Relaxed structures: Pt7PdGe3Si5

One point defect at a time was put into Pt7PdGe3Si5: Pd-on-Ge antisite (next to 2 Ge, 2 Pd and 4 Pt); Pt vacancy (next to 4 Ge, 4 Pt and 2 Si); Pt vacancy (next to 1 Ge, 4 Pt and 5 Si). The perfect cell has 32 atoms. Its lattice was held, and the atoms relaxed.

A neutral Pd-on-Ge antisite (next to 2 Ge, 2 Pd and 4 Pt) in Pt7PdGe3Si5 (Pm), 32-atom cell, relaxed in r2SCAN:
32
Lattice="0 7.2316 0 0.4637 0 -8.284 -8.3118 -3.6158 0.0205" pbc="T T T"
Pt -4.683 0.028 -7.489
Pt -4.683 3.587 -7.489
Pt -0.357 1.808 -7.434
Pt -0.333 5.424 -7.388
Si -6.257 -1.808 -7.303
Si -6.27 1.808 -7.246
Ge -2.817 1.808 -6.652
Ge -2.79 5.424 -6.494
Si -0.676 0.007 -5.775
Si -0.676 3.609 -5.775
Si -5.523 0.015 -5.123
Si -5.523 3.601 -5.123
Pt -7.104 -1.808 -5.013
Pt -3.117 0.053 -4.934
Pt -7.168 1.808 -4.885
Pt -3.117 3.563 -4.934
Pd -0.369 0.157 -3.415
Pd -0.369 3.459 -3.415
Pt -4.888 -1.808 -3.262
Pt -4.826 1.808 -3.265
Ge -2.295 1.808 -3.22
Pd -2.185 5.424 -3.042
Si -7.22 1.808 -2.464
Si -7.128 -1.808 -2.447
Si -5.041 -0.015 -1.642
Si -5.041 3.63 -1.642
Ge -1.662 -0.133 -1.121
Ge -1.662 3.749 -1.121
Pt -7.463 0.003 -0.833
Pt -3.354 1.808 -0.81
Pt -7.463 3.613 -0.833
Pt -3.506 5.424 -0.629

A neutral Pd-on-Ge antisite (next to 2 Ge, 2 Pd and 4 Pt) in Pt7PdGe3Si5 (Pm), 32-atom cell, relaxed in PBEsol:
32
Lattice="0 7.22 0 0.4599 0 -8.2336 -8.261 -3.61 0.0193" pbc="T T T"
Pt -4.63 0.029 -7.433
Pt -0.364 1.805 -7.416
Pt -4.63 3.581 -7.433
Pt -0.341 5.415 -7.364
Si -6.21 -1.805 -7.267
Si -6.226 1.805 -7.216
Ge -2.802 1.805 -6.595
Ge -2.783 5.415 -6.455
Si -0.668 0.008 -5.743
Si -0.668 3.602 -5.743
Si -5.5 0.016 -5.084
Si -5.5 3.594 -5.084
Pt -7.087 -1.805 -4.989
Pt -3.094 0.045 -4.882
Pt -7.152 1.805 -4.866
Pt -3.094 3.565 -4.882
Pd -0.354 0.153 -3.381
Pd -0.354 3.457 -3.381
Pt -4.845 -1.805 -3.282
Pt -4.804 1.805 -3.269
Ge -2.268 1.805 -3.195
Pd -2.157 5.415 -3.03
Si -7.078 -1.805 -2.426
Si -7.202 1.805 -2.442
Si -5.007 -0.013 -1.646
Si -5.007 3.623 -1.646
Ge -1.658 -0.134 -1.112
Ge -1.658 3.744 -1.112
Pt -7.411 0 -0.801
Pt -3.351 1.805 -0.809
Pt -7.411 3.61 -0.801
Pt -3.505 5.415 -0.644

A neutral Pt vacancy (next to 4 Ge, 4 Pt and 2 Si) in Pt7PdGe3Si5 (Pm), 32-atom cell, relaxed in r2SCAN:
31
Lattice="0 7.2316 0 0.4637 0 -8.284 -8.3118 -3.6158 0.0205" pbc="T T T"
Pt -4.637 0.024 -7.51
Pt -4.637 3.592 -7.51
Pt -0.283 1.808 -7.371
Pt -0.39 5.424 -7.432
Si -6.202 -1.808 -7.292
Si -6.267 1.808 -7.265
Ge -2.881 5.424 -6.831
Ge -2.803 1.808 -6.591
Si -0.667 -0.021 -5.79
Si -0.667 3.637 -5.79
Si -5.499 0.008 -5.131
Si -5.499 3.608 -5.131
Pt -7.076 -1.808 -4.911
Pt -3.072 -0.068 -4.903
Pt -7.171 1.808 -4.94
Pt -3.072 3.684 -4.903
Pd -0.477 -0.022 -3.424
Pd -0.477 3.638 -3.424
Pt -4.818 1.808 -3.297
Pt -4.799 -1.808 -3.181
Ge -2.282 1.808 -3.244
Ge -2.355 5.424 -2.919
Si -7.203 -1.808 -2.462
Si -7.156 1.808 -2.471
Si -5.052 0.015 -1.646
Si -5.052 3.601 -1.646
Ge -1.671 -0.116 -0.948
Ge -1.671 3.732 -0.948
Pt -7.462 -0.008 -0.85
Pt -3.35 1.808 -0.806
Pt -7.462 3.624 -0.85

A neutral Pt vacancy (next to 4 Ge, 4 Pt and 2 Si) in Pt7PdGe3Si5 (Pm), 32-atom cell, relaxed in PBEsol:
31
Lattice="0 7.22 0 0.4599 0 -8.2336 -8.261 -3.61 0.0193" pbc="T T T"
Pt -4.586 0.025 -7.46
Pt -4.586 3.585 -7.46
Pt -0.297 1.805 -7.359
Pt -0.377 5.415 -7.4
Si -6.161 -1.805 -7.26
Si -6.217 1.805 -7.232
Ge -2.859 5.415 -6.799
Ge -2.789 1.805 -6.533
Si -0.654 -0.018 -5.757
Si -0.654 3.628 -5.757
Si -5.473 0.004 -5.093
Si -5.473 3.606 -5.093
Pt -7.071 -1.805 -4.896
Pt -3.048 -0.079 -4.858
Pt -7.143 1.805 -4.912
Pt -3.048 3.689 -4.858
Pd -0.463 -0.027 -3.387
Pd -0.463 3.637 -3.387
Pt -4.786 1.805 -3.301
Pt -4.781 -1.805 -3.197
Ge -2.248 1.805 -3.215
Ge -2.33 5.415 -2.921
Si -7.172 -1.805 -2.443
Si -7.119 1.805 -2.445
Si -5.017 0.01 -1.646
Si -5.017 3.6 -1.646
Ge -1.683 -0.12 -0.934
Ge -1.683 3.73 -0.934
Pt -7.416 -0.008 -0.821
Pt -3.35 1.805 -0.803
Pt -7.416 3.618 -0.821

A neutral Pt vacancy (next to 1 Ge, 4 Pt and 5 Si) in Pt7PdGe3Si5 (Pm), 32-atom cell, relaxed in r2SCAN:
31
Lattice="0 7.2316 0 0.4637 0 -8.284 -8.3118 -3.6158 0.0205" pbc="T T T"
Pt -4.65 -0.001 -7.493
Pt -4.65 3.617 -7.493
Pt -0.269 1.808 -7.384
Pt -0.331 5.424 -7.384
Si -6.235 1.808 -7.285
Si -6.219 -1.808 -7.205
Ge -2.773 1.808 -6.66
Ge -2.813 5.424 -6.628
Si -0.621 0.007 -5.779
Si -0.621 3.609 -5.779
Si -5.503 0.001 -5.066
Si -5.503 3.615 -5.066
Pt -3.094 0.032 -4.925
Pt -7.148 1.808 -4.924
Pt -3.094 3.583 -4.925
Pt -7.055 -1.808 -4.814
Pd -0.551 -0.063 -3.4
Pd -0.551 3.679 -3.4
Pt -4.858 1.808 -3.274
Ge -2.58 5.424 -3.278
Ge -2.296 1.808 -3.176
Si -6.885 -1.808 -2.456
Si -7.229 1.808 -2.442
Si -5.064 -0.077 -1.669
Si -5.064 3.693 -1.669
Ge -1.628 0.005 -0.958
Ge -1.628 3.611 -0.958
Pt -3.448 5.424 -0.91
Pt -7.47 -0.008 -0.84
Pt -3.439 1.808 -0.803
Pt -7.47 3.623 -0.84

A neutral Pt vacancy (next to 1 Ge, 4 Pt and 5 Si) in Pt7PdGe3Si5 (Pm), 32-atom cell, relaxed in PBEsol:
31
Lattice="0 7.22 0 0.4599 0 -8.2336 -8.261 -3.61 0.0193" pbc="T T T"
Pt -4.598 -0.001 -7.448
Pt -0.28 1.805 -7.365
Pt -4.598 3.611 -7.448
Pt -0.335 5.415 -7.36
Si -6.189 1.805 -7.253
Si -6.175 -1.805 -7.183
Ge -2.764 1.805 -6.615
Ge -2.798 5.415 -6.567
Si -0.611 0.009 -5.745
Si -0.611 3.601 -5.745
Si -5.48 -0.003 -5.039
Si -5.48 3.613 -5.039
Pt -3.071 0.037 -4.876
Pt -7.13 1.805 -4.902
Pt -3.071 3.573 -4.876
Pt -7.048 -1.805 -4.807
Pd -0.528 -0.055 -3.362
Pd -0.528 3.665 -3.362
Pt -4.829 1.805 -3.282
Ge -2.262 1.805 -3.151
Ge -2.545 5.415 -3.243
Si -6.875 -1.805 -2.448
Si -7.185 1.805 -2.419
Si -5.028 -0.087 -1.686
Si -5.028 3.697 -1.686
Ge -1.63 0.005 -0.947
Ge -1.63 3.605 -0.947
Pt -3.436 5.415 -0.881
Pt -7.418 -0.011 -0.81
Pt -3.44 1.805 -0.813
Pt -7.418 3.621 -0.81
